Relaxed structures: NbMo2S4Se2

In NbMo2S4Se2, every Mo atom was replaced by Sn or Re. Each began in the structure of NbMo2S4Se2, and the atoms and the lattice relaxed within its symmetry.

NbMo2S4Se2 (P3m1), unstable to distortion according to a learned potential, relaxed in rev-vdW-DF2 (VASP):
{"group": "P3m1", "cell": {"a": 3.253, "c": 19.315}, "sites": [["Mo", "1a", 0, 0, 0.3564], ["Mo", "1b", "1/3", "2/3", 0.6721], ["Nb", "1a", 0, 0, 0.9993], ["S", "1a", 0, 0, 0.5923], ["S", "1a", 0, 0, 0.7518], ["S", "1b", "1/3", "2/3", 0.2767], ["S", "1b", "1/3", "2/3", 0.4363], ["Se", "1b", "1/3", "2/3", 0.0905], ["Se", "1b", "1/3", "2/3", 0.9084]]}

NbMo2S4Se2 (P3m1), unstable to distortion according to a learned potential, relaxed in BEEF-vdW (VASP):
{"group": "P3m1", "cell": {"a": 3.282, "c": 20.451}, "sites": [["Mo", "1a", 0, 0, 0.3528], ["Mo", "1b", "1/3", "2/3", 0.673], ["Nb", "1a", 0, 0, 0.0021], ["S", "1a", 0, 0, 0.5978], ["S", "1a", 0, 0, 0.7482], ["S", "1b", "1/3", "2/3", 0.2776], ["S", "1b", "1/3", "2/3", 0.428], ["Se", "1b", "1/3", "2/3", 0.0882], ["Se", "1b", "1/3", "2/3", 0.9162]]}

NbSn2S4Se2 (P3m1), unstable to distortion according to a learned potential, relaxed in r2SCAN+D3(BJ) (VASP) (doubtful):
{"group": "P3m1", "cell": {"a": 3.535, "c": 19.225}, "sites": [["Nb", "1a", 0, 0, 0.9976], ["S", "1a", 0, 0, 0.5909], ["S", "1a", 0, 0, 0.7579], ["S", "1b", "1/3", "2/3", 0.2724], ["S", "1b", "1/3", "2/3", 0.4393], ["Se", "1b", "1/3", "2/3", 0.0831], ["Se", "1b", "1/3", "2/3", 0.9126], ["Sn", "1a", 0, 0, 0.356], ["Sn", "1b", "1/3", "2/3", 0.6742]]}

NbSn2S4Se2 (P3m1), unstable to distortion according to a learned potential, relaxed in rev-vdW-DF2 (VASP):
{"group": "P3m1", "cell": {"a": 3.555, "c": 18.88}, "sites": [["Nb", "1a", 0, 0, 0.9974], ["S", "1a", 0, 0, 0.5863], ["S", "1a", 0, 0, 0.7589], ["S", "1b", "1/3", "2/3", 0.2717], ["S", "1b", "1/3", "2/3", 0.4441], ["Se", "1b", "1/3", "2/3", 0.085], ["Se", "1b", "1/3", "2/3", 0.9102], ["Sn", "1a", 0, 0, 0.358], ["Sn", "1b", "1/3", "2/3", 0.6724]]}

NbSn2S4Se2 (P3m1), unstable to distortion according to a learned potential, relaxed in BEEF-vdW (VASP):
{"group": "P3m1", "cell": {"a": 3.585, "c": 20.502}, "sites": [["Nb", "1a", 0, 0, 0.0011], ["S", "1a", 0, 0, 0.5967], ["S", "1a", 0, 0, 0.7551], ["S", "1b", "1/3", "2/3", 0.2717], ["S", "1b", "1/3", "2/3", 0.43], ["Se", "1b", "1/3", "2/3", 0.0819], ["Se", "1b", "1/3", "2/3", 0.9206], ["Sn", "1a", 0, 0, 0.351], ["Sn", "1b", "1/3", "2/3", 0.6758]]}

NbRe2S4Se2 (P3m1), unstable to distortion according to a learned potential, relaxed in rev-vdW-DF2 (VASP):
{"group": "P3m1", "cell": {"a": 3.33, "c": 18.706}, "sites": [["Nb", "1a", 0, 0, 0.9985], ["Re", "1a", 0, 0, 0.3577], ["Re", "1b", "1/3", "2/3", 0.6715], ["S", "1a", 0, 0, 0.5944], ["S", "1a", 0, 0, 0.7495], ["S", "1b", "1/3", "2/3", 0.2803], ["S", "1b", "1/3", "2/3", 0.435], ["Se", "1b", "1/3", "2/3", 0.0908], ["Se", "1b", "1/3", "2/3", 0.9063]]}

NbRe2S4Se2 (P3m1), unstable to distortion according to a learned potential, relaxed in BEEF-vdW (VASP):
{"group": "P3m1", "cell": {"a": 3.359, "c": 19.792}, "sites": [["Nb", "1a", 0, 0, 0], ["Re", "1a", 0, 0, 0.354], ["Re", "1b", "1/3", "2/3", 0.6739], ["S", "1a", 0, 0, 0.6013], ["S", "1a", 0, 0, 0.7469], ["S", "1b", "1/3", "2/3", 0.2812], ["S", "1b", "1/3", "2/3", 0.4266], ["Se", "1b", "1/3", "2/3", 0.0873], ["Se", "1b", "1/3", "2/3", 0.9128]]}

NbSn2S4Se2 (P3m1), held on the lattice of NbMo2S4Se2, relaxed in r2SCAN+D3(BJ) (VASP):
{"group": "P3m1", "cell": {"a": 3.259, "c": 19.27}, "sites": [["Nb", "1a", 0, 0, 0.9992], ["S", "1a", 0, 0, 0.5888], ["S", "1a", 0, 0, 0.7599], ["S", "1b", "1/3", "2/3", 0.2688], ["S", "1b", "1/3", "2/3", 0.4397], ["Se", "1b", "1/3", "2/3", 0.0891], ["Se", "1b", "1/3", "2/3", 0.9098], ["Sn", "1a", 0, 0, 0.3543], ["Sn", "1b", "1/3", "2/3", 0.6743]]}

NbSn2S4Se2 (P3m1), held on the lattice of NbMo2S4Se2, relaxed in rev-vdW-DF2 (VASP):
{"group": "P3m1", "cell": {"a": 3.253, "c": 19.315}, "sites": [["Nb", "1a", 0, 0, 0.9985], ["S", "1a", 0, 0, 0.5858], ["S", "1a", 0, 0, 0.7614], ["S", "1b", "1/3", "2/3", 0.2677], ["S", "1b", "1/3", "2/3", 0.4434], ["Se", "1b", "1/3", "2/3", 0.0898], ["Se", "1b", "1/3", "2/3", 0.9081], ["Sn", "1a", 0, 0, 0.3556], ["Sn", "1b", "1/3", "2/3", 0.6736]]}

NbSn2S4Se2 (P3m1), held on the lattice of NbMo2S4Se2, relaxed in BEEF-vdW (VASP):
{"group": "P3m1", "cell": {"a": 3.282, "c": 20.462}, "sites": [["Nb", "1a", 0, 0, 0.9998], ["S", "1a", 0, 0, 0.5949], ["S", "1a", 0, 0, 0.7583], ["S", "1b", "1/3", "2/3", 0.2697], ["S", "1b", "1/3", "2/3", 0.433], ["Se", "1b", "1/3", "2/3", 0.0858], ["Se", "1b", "1/3", "2/3", 0.9142], ["Sn", "1a", 0, 0, 0.3515], ["Sn", "1b", "1/3", "2/3", 0.6765]]}
